Relaxed structures: CO2

Hydrostatic pressure was applied to CO2. The atoms and the lattice relaxed at each pressure.

CO2 (Cmce), relaxed in rev-vdW-DF2 (VASP):
{"group": "Cmce", "cell": {"a": 5.406, "b": 4.838, "c": 6.508}, "sites": [["C", "4a", 0, 0, 0], ["O", "8f", 0, 0.1963, 0.8939]]}

CO2 (Cmce), relaxed in LDA (SIESTA):
{"group": "Cmce", "cell": {"a": 4.981, "b": 4.589, "c": 6.179}, "sites": [["C", "4a", 0, 0, 0], ["O", "8f", 0, 0.204, 0.8826]]}

CO2 (Cmce), at 2 GPa, relaxed in BEEF-vdW (VASP):
{"group": "Cmce", "cell": {"a": 5.36, "b": 4.783, "c": 6.537}, "sites": [["C", "4a", 0, 0, 0], ["O", "8f", 0, 0.1962, 0.8927]]}

CO2 (Cmce), at 2 GPa, relaxed in LDA (SIESTA):
{"group": "Cmce", "cell": {"a": 4.817, "b": 4.382, "c": 6.143}, "sites": [["C", "4a", 0, 0, 0], ["O", "8f", 0, 0.2135, 0.8822]]}

CO2 (Cmce), at 4 GPa, relaxed in BEEF-vdW (VASP):
{"group": "Cmce", "cell": {"a": 5.173, "b": 4.654, "c": 6.397}, "sites": [["C", "4a", 0, 0, 0], ["O", "8f", 0, 0.201, 0.8901]]}

CO2 (Cmce), at 4 GPa, relaxed in LDA (SIESTA):
{"group": "Cmce", "cell": {"a": 4.699, "b": 4.28, "c": 6.093}, "sites": [["C", "4a", 0, 0, 0], ["O", "8f", 0, 0.2181, 0.8811]]}

CO2 (Cmce), at 6 GPa, relaxed in BEEF-vdW (VASP):
{"group": "Cmce", "cell": {"a": 5.04, "b": 4.554, "c": 6.295}, "sites": [["C", "4a", 0, 0, 0], ["O", "8f", 0, 0.2053, 0.8885]]}

CO2 (Cmce), at 6 GPa, relaxed in LDA (SIESTA):
{"group": "Cmce", "cell": {"a": 4.601, "b": 4.208, "c": 6.061}, "sites": [["C", "4a", 0, 0, 0], ["O", "8f", 0, 0.2209, 0.8799]]}
